Relaxed structures: FeSi2

Biaxial strain was applied to FeSi2 in the (001) plane. Positive strain is tensile. The atoms and the rest of the lattice relaxed, so that the only stress is the imposed one.

FeSi2 (P4/mmm), relaxed in SG4 (VASP):
{"group": "P4/mmm", "cell": {"a": 2.672, "c": 5.114}, "sites": [["Fe", "1a", 0, 0, 0], ["Si", "2h", 0.5, 0.5, 0.2726]]}

FeSi2 (P4/mmm), relaxed in MS2 (GPAW):
{"group": "P4/mmm", "cell": {"a": 2.674, "c": 5.143}, "sites": [["Fe", "1a", 0, 0, 0], ["Si", "2h", 0.5, 0.5, 0.2741]]}

FeSi2 (P4/mmm), relaxed in rev-vdW-DF2 (CP2K):
{"group": "P4/mmm", "cell": {"a": 2.703, "c": 5.131}, "sites": [["Fe", "1a", 0, 0, 0], ["Si", "2h", 0.5, 0.5, 0.2724]]}

FeSi2 (P4/mmm), -0.8% biaxial strain in the (001) plane, relaxed in r2SCAN (our DFT code):
{"group": "P4/mmm", "cell": {"a": 2.658, "c": 5.125}, "sites": [["Fe", "1a", 0, 0, 0], ["Si", "2h", 0.5, 0.5, 0.272]]}

FeSi2 (P4/mmm), -0.8% biaxial strain in the (001) plane, relaxed in PBEsol (VASP):
{"group": "P4/mmm", "cell": {"a": 2.657, "c": 5.128}, "sites": [["Fe", "1a", 0, 0, 0], ["Si", "2h", 0.5, 0.5, 0.2727]]}

FeSi2 (P4/mmm), -0.8% biaxial strain in the (001) plane, relaxed in SG4 (VASP):
{"group": "P4/mmm", "cell": {"a": 2.65, "c": 5.132}, "sites": [["Fe", "1a", 0, 0, 0], ["Si", "2h", 0.5, 0.5, 0.2734]]}

FeSi2 (P4/mmm), -0.8% biaxial strain in the (001) plane, relaxed in LDA (GPAW):
{"group": "P4/mmm", "cell": {"a": 2.644, "c": 5.094}, "sites": [["Fe", "1a", 0, 0, 0], ["Si", "2h", 0.5, 0.5, 0.2724]]}

FeSi2 (P4/mmm), -0.8% biaxial strain in the (001) plane, relaxed in MS2 (GPAW):
{"group": "P4/mmm", "cell": {"a": 2.653, "c": 5.161}, "sites": [["Fe", "1a", 0, 0, 0], ["Si", "2h", 0.5, 0.5, 0.2748]]}

FeSi2 (P4/mmm), -0.8% biaxial strain in the (001) plane, relaxed in HISS (our DFT code):
{"group": "P4/mmm", "cell": {"a": 2.62, "c": 5.088}, "sites": [["Fe", "1a", 0, 0, 0], ["Si", "2h", 0.5, 0.5, 0.2713]]}

FeSi2 (P4/mmm), -0.8% biaxial strain in the (001) plane, relaxed in HSE06 (our DFT code):
{"group": "P4/mmm", "cell": {"a": 2.634, "c": 5.125}, "sites": [["Fe", "1a", 0, 0, 0], ["Si", "2h", 0.5, 0.5, 0.272]]}

FeSi2 (P4/mmm), -0.8% biaxial strain in the (001) plane, relaxed in rev-vdW-DF2 (CP2K):
{"group": "P4/mmm", "cell": {"a": 2.682, "c": 5.148}, "sites": [["Fe", "1a", 0, 0, 0], ["Si", "2h", 0.5, 0.5, 0.2732]]}

FeSi2 (P4/mmm), -1.6% biaxial strain in the (001) plane, relaxed in r2SCAN (our DFT code):
{"group": "P4/mmm", "cell": {"a": 2.637, "c": 5.143}, "sites": [["Fe", "1a", 0, 0, 0], ["Si", "2h", 0.5, 0.5, 0.2727]]}

FeSi2 (P4/mmm), -1.6% biaxial strain in the (001) plane, relaxed in PBEsol (VASP):
{"group": "P4/mmm", "cell": {"a": 2.635, "c": 5.146}, "sites": [["Fe", "1a", 0, 0, 0], ["Si", "2h", 0.5, 0.5, 0.2735]]}

FeSi2 (P4/mmm), -1.6% biaxial strain in the (001) plane, relaxed in SG4 (VASP):
{"group": "P4/mmm", "cell": {"a": 2.629, "c": 5.151}, "sites": [["Fe", "1a", 0, 0, 0], ["Si", "2h", 0.5, 0.5, 0.2742]]}

FeSi2 (P4/mmm), -1.6% biaxial strain in the (001) plane, relaxed in LDA (GPAW):
{"group": "P4/mmm", "cell": {"a": 2.623, "c": 5.113}, "sites": [["Fe", "1a", 0, 0, 0], ["Si", "2h", 0.5, 0.5, 0.2732]]}

FeSi2 (P4/mmm), -1.6% biaxial strain in the (001) plane, relaxed in MS2 (GPAW):
{"group": "P4/mmm", "cell": {"a": 2.631, "c": 5.179}, "sites": [["Fe", "1a", 0, 0, 0], ["Si", "2h", 0.5, 0.5, 0.2755]]}

FeSi2 (P4/mmm), -1.6% biaxial strain in the (001) plane, relaxed in HISS (our DFT code):
{"group": "P4/mmm", "cell": {"a": 2.599, "c": 5.103}, "sites": [["Fe", "1a", 0, 0, 0], ["Si", "2h", 0.5, 0.5, 0.2719]]}

FeSi2 (P4/mmm), -1.6% biaxial strain in the (001) plane, relaxed in HSE06 (our DFT code):
{"group": "P4/mmm", "cell": {"a": 2.613, "c": 5.141}, "sites": [["Fe", "1a", 0, 0, 0], ["Si", "2h", 0.5, 0.5, 0.2727]]}

FeSi2 (P4/mmm), -1.6% biaxial strain in the (001) plane, relaxed in rev-vdW-DF2 (CP2K):
{"group": "P4/mmm", "cell": {"a": 2.66, "c": 5.165}, "sites": [["Fe", "1a", 0, 0, 0], ["Si", "2h", 0.5, 0.5, 0.2739]]}

FeSi2 (P4/mmm), -2.4% biaxial strain in the (001) plane, relaxed in r2SCAN (our DFT code):
{"group": "P4/mmm", "cell": {"a": 2.615, "c": 5.161}, "sites": [["Fe", "1a", 0, 0, 0], ["Si", "2h", 0.5, 0.5, 0.2735]]}

FeSi2 (P4/mmm), -2.4% biaxial strain in the (001) plane, relaxed in PBEsol (VASP):
{"group": "P4/mmm", "cell": {"a": 2.614, "c": 5.165}, "sites": [["Fe", "1a", 0, 0, 0], ["Si", "2h", 0.5, 0.5, 0.2743]]}

FeSi2 (P4/mmm), -2.4% biaxial strain in the (001) plane, relaxed in SG4 (VASP):
{"group": "P4/mmm", "cell": {"a": 2.607, "c": 5.17}, "sites": [["Fe", "1a", 0, 0, 0], ["Si", "2h", 0.5, 0.5, 0.275]]}

FeSi2 (P4/mmm), -2.4% biaxial strain in the (001) plane, relaxed in LDA (GPAW):
{"group": "P4/mmm", "cell": {"a": 2.602, "c": 5.132}, "sites": [["Fe", "1a", 0, 0, 0], ["Si", "2h", 0.5, 0.5, 0.274]]}

FeSi2 (P4/mmm), -2.4% biaxial strain in the (001) plane, relaxed in MS2 (GPAW):
{"group": "P4/mmm", "cell": {"a": 2.61, "c": 5.197}, "sites": [["Fe", "1a", 0, 0, 0], ["Si", "2h", 0.5, 0.5, 0.2763]]}

FeSi2 (P4/mmm), -2.4% biaxial strain in the (001) plane, relaxed in HISS (our DFT code):
{"group": "P4/mmm", "cell": {"a": 2.578, "c": 5.119}, "sites": [["Fe", "1a", 0, 0, 0], ["Si", "2h", 0.5, 0.5, 0.2726]]}

FeSi2 (P4/mmm), -2.4% biaxial strain in the (001) plane, relaxed in HSE06 (our DFT code):
{"group": "P4/mmm", "cell": {"a": 2.591, "c": 5.157}, "sites": [["Fe", "1a", 0, 0, 0], ["Si", "2h", 0.5, 0.5, 0.2734]]}

FeSi2 (P4/mmm), -2.4% biaxial strain in the (001) plane, relaxed in rev-vdW-DF2 (CP2K):
{"group": "P4/mmm", "cell": {"a": 2.639, "c": 5.183}, "sites": [["Fe", "1a", 0, 0, 0], ["Si", "2h", 0.5, 0.5, 0.2747]]}

FeSi2 (P4/mmm), -2.4% biaxial strain in the (001) plane, other dimensions held, relaxed in r2SCAN (our DFT code):
{"group": "P4/mmm", "cell": {"a": 2.615, "c": 5.108}, "sites": [["Fe", "1a", 0, 0, 0], ["Si", "2h", 0.5, 0.5, 0.2734]]}

FeSi2 (P4/mmm), -2.4% biaxial strain in the (001) plane, other dimensions held, relaxed in PBEsol (VASP):
{"group": "P4/mmm", "cell": {"a": 2.614, "c": 5.109}, "sites": [["Fe", "1a", 0, 0, 0], ["Si", "2h", 0.5, 0.5, 0.2742]]}

FeSi2 (P4/mmm), -2.4% biaxial strain in the (001) plane, other dimensions held, relaxed in SG4 (VASP):
{"group": "P4/mmm", "cell": {"a": 2.607, "c": 5.114}, "sites": [["Fe", "1a", 0, 0, 0], ["Si", "2h", 0.5, 0.5, 0.2748]]}

FeSi2 (P4/mmm), -2.4% biaxial strain in the (001) plane, other dimensions held, relaxed in LDA (GPAW):
{"group": "P4/mmm", "cell": {"a": 2.602, "c": 5.076}, "sites": [["Fe", "1a", 0, 0, 0], ["Si", "2h", 0.5, 0.5, 0.2739]]}

FeSi2 (P4/mmm), -2.4% biaxial strain in the (001) plane, other dimensions held, relaxed in MS2 (GPAW):
{"group": "P4/mmm", "cell": {"a": 2.61, "c": 5.143}, "sites": [["Fe", "1a", 0, 0, 0], ["Si", "2h", 0.5, 0.5, 0.2761]]}

FeSi2 (P4/mmm), -2.4% biaxial strain in the (001) plane, other dimensions held, relaxed in HISS (our DFT code):
{"group": "P4/mmm", "cell": {"a": 2.578, "c": 5.073}, "sites": [["Fe", "1a", 0, 0, 0], ["Si", "2h", 0.5, 0.5, 0.2726]]}

FeSi2 (P4/mmm), -2.4% biaxial strain in the (001) plane, other dimensions held, relaxed in HSE06 (our DFT code):
{"group": "P4/mmm", "cell": {"a": 2.591, "c": 5.109}, "sites": [["Fe", "1a", 0, 0, 0], ["Si", "2h", 0.5, 0.5, 0.2733]]}

FeSi2 (P4/mmm), -2.4% biaxial strain in the (001) plane, other dimensions held, relaxed in rev-vdW-DF2 (CP2K):
{"group": "P4/mmm", "cell": {"a": 2.639, "c": 5.131}, "sites": [["Fe", "1a", 0, 0, 0], ["Si", "2h", 0.5, 0.5, 0.2746]]}
